Relaxed structures: KCl

Films of KCl with (110) faces were cut to different thicknesses. Each has the bulk's composition, and bare surfaces. The in-plane lattice was held at the bulk's, and all atoms relaxed.

The (110) surface of KCl (Fm-3m), 9.0 Å film, relaxed in PBE (GPAW):
8
Lattice="4.4917 0 0 0 6.3523 0 0 0 19.7706" pbc="T T F"
Cl 2.246 0 6.543
K 2.246 3.176 6.645
K 0 0 8.666
Cl 0 3.176 8.733
Cl 2.246 0 11.037
K 2.246 3.176 11.105
K 0 0 13.126
Cl 0 3.176 13.228

The (110) surface of KCl (Fm-3m), 11.3 Å film, relaxed in PBE (GPAW):
10
Lattice="4.4917 0 0 0 6.3523 0 0 0 22.0274" pbc="T T F"
Cl 2.246 0 6.545
K 2.246 3.176 6.627
K 0 0 8.696
Cl 0 3.176 8.73
Cl 2.246 0 11.014
K 2.246 3.176 11.014
K 0 0 13.332
Cl 0 3.176 13.298
K 2.246 3.176 15.401
Cl 2.246 0 15.482

The (110) surface of KCl (Fm-3m), 13.5 Å film, relaxed in PBE (GPAW) (doubtful):
12
Lattice="4.4917 0 0 0 6.3523 0 0 0 24.2843" pbc="T T F"
Cl 2.246 0 6.539
K 2.246 3.176 6.632
K 0 0 8.679
Cl 0 3.176 8.731
Cl 2.246 0 11.011
K 2.246 3.176 11.043
K 0 0 13.241
Cl 0 3.176 13.273
Cl 2.246 0 15.553
K 2.246 3.176 15.605
K 0 0 17.653
Cl 0 3.176 17.745
